Relaxed structures: Rb2NbSeCl5

Hydrostatic pressure was applied to Rb2NbSeCl5. The atoms and the lattice relaxed at each pressure.

Rb2NbSeCl5 (I4mm), relaxed in r2SCAN (our DFT code):
{"group": "I4mm", "cell": {"a": 7.156, "c": 10.342}, "sites": [["Cl", "2a", 0, 0, 0.4802], ["Cl", "8c", 0.2375, 0.2375, 0.2528], ["Nb", "2a", 0, 0, 0.2284], ["Rb", "4b", 0, 0.5, 0.4998], ["Se", "2a", 0, 0, 0.0032]]}

Rb2NbSeCl5 (I4mm), relaxed in r2SCAN+D3(BJ) (our DFT code):
{"group": "I4mm", "cell": {"a": 7.067, "c": 10.177}, "sites": [["Cl", "2a", 0, 0, 0.4835], ["Cl", "8c", 0.2402, 0.2402, 0.2527], ["Nb", "2a", 0, 0, 0.2281], ["Rb", "4b", 0, 0.5, 0.0004], ["Se", "2a", 0, 0, 0.9996]]}

Rb2NbSeCl5 (I4mm), relaxed in optB88-vdW (SIESTA):
{"group": "I4mm", "cell": {"a": 7.09, "c": 10.12}, "sites": [["Cl", "2a", 0, 0, 0.4859], ["Cl", "8c", 0.2417, 0.2417, 0.2525], ["Nb", "2a", 0, 0, 0.229], ["Rb", "4b", 0, 0.5, 0.0006], ["Se", "2a", 0, 0, 0.9966]]}

Rb2NbSeCl5 (I4mm), at 2 GPa, relaxed in r2SCAN (our DFT code):
{"group": "I4mm", "cell": {"a": 6.941, "c": 9.942}, "sites": [["Cl", "2a", 0, 0, 0.488], ["Cl", "8c", 0.2439, 0.2439, 0.2525], ["Nb", "2a", 0, 0, 0.2279], ["Rb", "4b", 0, 0.5, 0.0008], ["Se", "2a", 0, 0, 0.9948]]}

Rb2NbSeCl5 (I4mm), at 2 GPa, relaxed in PBEsol (our DFT code):
{"group": "I4mm", "cell": {"a": 6.852, "c": 9.778}, "sites": [["Cl", "2a", 0, 0, 0.4892], ["Cl", "8c", 0.2457, 0.2457, 0.2529], ["Nb", "2a", 0, 0, 0.2281], ["Rb", "4b", 0, 0.5, 0.0015], ["Se", "2a", 0, 0, 0.9908]]}

Rb2NbSeCl5 (I4mm), at 2 GPa, relaxed in r2SCAN+D3(BJ) (our DFT code):
{"group": "I4mm", "cell": {"a": 6.882, "c": 9.846}, "sites": [["Cl", "2a", 0, 0, 0.4899], ["Cl", "8c", 0.2457, 0.2457, 0.2525], ["Nb", "2a", 0, 0, 0.2279], ["Rb", "4b", 0, 0.5, 0.0009], ["Se", "2a", 0, 0, 0.9929]]}

Rb2NbSeCl5 (I4mm), at 2 GPa, relaxed in optB88-vdW (SIESTA):
{"group": "I4mm", "cell": {"a": 6.91, "c": 9.845}, "sites": [["Cl", "2a", 0, 0, 0.4915], ["Cl", "8c", 0.2468, 0.2468, 0.2523], ["Nb", "2a", 0, 0, 0.2291], ["Rb", "4b", 0, 0.5, 0.0007], ["Se", "2a", 0, 0, 0.9912]]}

Rb2NbSeCl5 (I4mm), at 4 GPa, relaxed in r2SCAN (our DFT code):
{"group": "I4mm", "cell": {"a": 6.809, "c": 9.716}, "sites": [["Cl", "2a", 0, 0, 0.4924], ["Cl", "8c", 0.2477, 0.2477, 0.2524], ["Nb", "2a", 0, 0, 0.2279], ["Rb", "4b", 0, 0.5, 0.0011], ["Se", "2a", 0, 0, 0.9903]]}

Rb2NbSeCl5 (I4mm), at 4 GPa, relaxed in PBEsol (our DFT code):
{"group": "I4mm", "cell": {"a": 6.722, "c": 9.552}, "sites": [["Cl", "2a", 0, 0, 0.4939], ["Cl", "8c", 0.2495, 0.2495, 0.2528], ["Nb", "2a", 0, 0, 0.2282], ["Rb", "4b", 0, 0.5, 0.0016], ["Se", "2a", 0, 0, 0.9862]]}

Rb2NbSeCl5 (I4mm), at 4 GPa, relaxed in r2SCAN+D3(BJ) (our DFT code):
{"group": "I4mm", "cell": {"a": 6.761, "c": 9.642}, "sites": [["Cl", "2a", 0, 0, 0.4938], ["Cl", "8c", 0.249, 0.249, 0.2524], ["Nb", "2a", 0, 0, 0.2279], ["Rb", "4b", 0, 0.5, 0.0011], ["Se", "2a", 0, 0, 0.9889]]}

Rb2NbSeCl5 (I4mm), at 4 GPa, relaxed in optB88-vdW (SIESTA):
{"group": "I4mm", "cell": {"a": 6.787, "c": 9.672}, "sites": [["Cl", "2a", 0, 0, 0.4948], ["Cl", "8c", 0.2498, 0.2498, 0.7522], ["Nb", "2a", 0, 0, 0.2292], ["Rb", "4b", 0, 0.5, 0.0009], ["Se", "2a", 0, 0, 0.9881]]}

Rb2NbSeCl5 (I4mm), at 6 GPa, relaxed in r2SCAN (our DFT code):
{"group": "I4mm", "cell": {"a": 6.71, "c": 9.554}, "sites": [["Cl", "2a", 0, 0, 0.4954], ["Cl", "8c", 0.2496, 0.2496, 0.7524], ["Nb", "2a", 0, 0, 0.228], ["Rb", "4b", 0, 0.5, 0.0012], ["Se", "2a", 0, 0, 0.9873]]}

Rb2NbSeCl5 (I4mm), at 6 GPa, relaxed in PBEsol (our DFT code):
{"group": "I4mm", "cell": {"a": 6.625, "c": 9.394}, "sites": [["Cl", "2a", 0, 0, 0.497], ["Cl", "8c", 0.2478, 0.2478, 0.7527], ["Nb", "2a", 0, 0, 0.2283], ["Rb", "4b", 0, 0.5, 0.0017], ["Se", "2a", 0, 0, 0.9832]]}

Rb2NbSeCl5 (I4mm), at 6 GPa, relaxed in r2SCAN+D3(BJ) (our DFT code):
{"group": "I4mm", "cell": {"a": 6.668, "c": 9.494}, "sites": [["Cl", "2a", 0, 0, 0.4965], ["Cl", "8c", 0.2485, 0.2485, 0.7523], ["Nb", "2a", 0, 0, 0.2281], ["Rb", "4b", 0, 0.5, 0.0012], ["Se", "2a", 0, 0, 0.9862]]}

Rb2NbSeCl5 (I4mm), at 6 GPa, relaxed in optB88-vdW (SIESTA):
{"group": "I4mm", "cell": {"a": 6.699, "c": 9.524}, "sites": [["Cl", "2a", 0, 0, 0.4975], ["Cl", "8c", 0.2476, 0.2476, 0.752], ["Nb", "2a", 0, 0, 0.2293], ["Rb", "4b", 0, 0.5, 0.0011], ["Se", "2a", 0, 0, 0.9853]]}
